Tetragonal TiTaNbC3 from first principles

The starting structure is that of TaC (Fm-3m), with 1/3 of the Ta replaced by Ti and 1/3 of the Ta replaced by Nb in one ordered arrangement.

The geometry is from PBE (Quantum ESPRESSO, 50 Ry cutoff) under symmetry constraints. Values from the machine-learned potential MACE-MPA-0 follow a separate relaxation.

Computing times, on virtual CPUs of a shared server
Method | k-points | One run
PBE (Quantum ESPRESSO) | 11×11×11 | 82 s on 8 CPUs
MACE-MPA-0 | n/a | under 1 s on 1 CPU
One run is the wall time to compute the 6-atom cell from scratch, at fixed geometry with those k-points, plus any analysis of its bands, orbitals and charges, which differs between methods.

The density of states is a broadened average over interpolated bands, and can be 20% or more from the value at the Fermi level itself. The formation energy's elemental references include diamond-cubic C.

The crystal is tetragonal (I4mm). Its primitive cell in fractional coordinates:
a, b, c = 3.139, 3.139, 7.007 Å; α, β, γ = 102.95°, 77.05°, 90°
C 0.8339 0.1661 0.3322
C 0.1682 0.8318 0.6636
C 0.4979 0.5021 0.0043
Ti 0.3326 0.6674 0.3347
Nb 0.6704 0.3296 0.6591
Ta 0.997 0.003 0.0061

At 0 K, MACE-MPA-0 finds no imaginary vibration in a supercell of 24 atoms.

Property | Method and value
Formation energy (eV/atom) | PBE gives −0.759, MACE-MPA-0 gives −0.729
Volume per atom (Å³) | PBE gives 10.92, MACE-MPA-0 gives 10.93
Bulk modulus (GPa) | MACE-MPA-0 gives 323
Density of states at E_F (states/eV per atom) | PBE gives 0.34

It has no band gap in PBE.